Computed properties of LiAg3H4F8 (R-3m)

This crystal was built from NaHF2 (R-3m) by replacing Na by Ag, then replacing 25% of the Ag by Li in an ordered pattern.

Structure relaxed by PBEsol in the program VASP. Also run on that structure: the hybrid HSE06@PBE (GPAW). Relaxed separately: the machine-learned potential SevenNet-l3i5.

Computing times, on virtual CPUs of a shared server
Method | k-points | One run
PBEsol (VASP) | 4×4×4 | not given
HSE06@PBE (GPAW) | 3×3×3 | 2.3 min on 4 CPUs
SevenNet-l3i5 | n/a | 1.1 s on 1 CPU
One run is the wall time to compute the 16-atom cell from scratch, at fixed geometry with those k-points, plus any analysis of its bands, orbitals and charges, which differs between methods.

The crystal is trigonal (R-3m). Its primitive cell in extended XYZ format, in Å:
16
Lattice="3.5448 2.0466 -4.5441 3.5448 -2.0466 4.5441 0 -4.0931 -4.5441" pbc="T T T"
H 0 -2.047 -2.272
H 1.772 -1.023 2.272
H 1.772 1.023 -2.272
H 3.545 -2.047 -2.272
F 3.545 0.271 -5.699
F 5.551 -3.205 -5.699
F 1.538 -3.205 -5.699
F 3.545 -2.047 -1.141
F 3.545 -4.364 1.155
F 1.538 -0.888 1.155
F 5.551 -0.888 1.155
F 3.545 -2.047 -3.403
Li 0 0 0
Ag 1.772 -3.07 0
Ag 1.772 -1.023 -4.544
Ag 3.545 0 0

Property | Method and value
Band gap (eV) | PBEsol gives 1.74, HSE06@PBE gives 3.85
Formation energy (eV/atom) | PBEsol gives −1.536, SevenNet-l3i5 gives −1.569
Volume per atom (Å³) | PBEsol gives 12.36, SevenNet-l3i5 gives 13.32
Bulk modulus (GPa) | PBEsol gives 43, SevenNet-l3i5 gives 36
Harmonic-mean electron mass (m_e) | PBEsol gives 0.604

In PBEsol the gap is direct in this ordered cell; the valence edge is mainly Ag d and F p; the conduction edge is mainly Ag s.

At 0 K, SevenNet-l3i5 finds it unstable, with imaginary vibration at the zone centre (down to 53i cm⁻¹). Its PBEsol energy of mixing from AgHF2 and LiHF2 in the R-3m structure is +15 meV/atom.